Tetragonal Sc2FePt from first principles

The starting structure is a calculated one from the Alexandria database (agm003178514).

Our DFT code relaxed the cell in r2SCAN, with our DFT code's soft PAW datasets, plane waves to 500 eV, Gaussian smearing of 0.1 eV. That geometry also served for the hybrid HSE06 (our DFT code) and PBEsol+SOC (VASP). A copy was also relaxed with PBEsol (our DFT code).

Computing times, on virtual CPUs of a shared AMD EPYC server
Method | k-points | One run
r2SCAN (our DFT code) | 12×12×6 | 36 s on 1 CPU
r2SCAN (VASP) | 12×12×6 | not given
PBEsol (our DFT code) | 12×12×6 | 24 s on 1 CPU
PBEsol+SOC (VASP) | 12×12×6 | not given
mBEEF (VASP) | 12×12×6 | not given
r2SCAN+rVV10 (our DFT code) | 12×12×6 | 27 s on 1 CPU
HSE06 (our DFT code) | 11×11×6 | 42 s on 4 CPUs
PBEsol+DMFT (w2dynamics) | 12×12×6 | not given
One run is the wall time to compute the 4-atom cell from scratch, at fixed geometry with those k-points, plus any analysis of its bands, orbitals and charges, which differs between methods. DMFT's k-points and times are for primitive cells, which can have fewer atoms, and one run covers its bands and all the iterations of its loop.

The properties listed below are for a state with no moment on Fe. The Fermi velocity is from interpolated bands, which at times puts it 10 to 20% too low. HSE06 tends to make a metal's bands too wide and its moments too large, so a GGA is often nearer to measurement. The density of states is a broadened average over interpolated bands, and can be 20% or more from the value at the Fermi level itself.

The crystal is tetragonal (P4/mmm). Its primitive cell in fractional coordinates:
a, b, c = 3.21, 3.21, 6.283 Å; α, β, γ = 90°, 90°, 90°
Sc 0 0 0.2351
Sc 0 0 0.7649
Fe 0.5 0.5 0
Pt 0.5 0.5 0.5

Property | Method and value
Formation energy (eV/atom) | r2SCAN gives −0.648, PBEsol gives −0.704
Volume per atom (Å³) | r2SCAN gives 16.18, PBEsol gives 15.76
Bulk modulus (GPa) | PBEsol gives 145
Density of states at E_F (states/eV per atom) | r2SCAN gives 0.21, HSE06 gives 0.20, PBEsol gives 0.26, PBEsol+SOC gives 0.32
Highest phonon at Γ (cm⁻¹) | PBEsol gives 347
Mean Fermi velocity (10⁵ m/s) | r2SCAN gives 7.0, HSE06 gives 5.9, PBEsol gives 5.5

It has no band gap in r2SCAN. It has none in HSE06 either. With 15×15×8 k-points in place of 12×12×6, r2SCAN gives a mean Fermi velocity of 5.9 × 10⁵ m/s. Dynamical mean-field theory (PBEsol+DMFT in w2dynamics; U = 6.6 eV and J = 0.82 eV on Fe d) describes the paramagnet at 600 K. Such results depend on U and J. The paramagnet is a Fermi liquid. It has a mass enhancement of 1.2 and no large unscreened d moment.

At 0 K, PBEsol finds no imaginary vibration at the zone centre.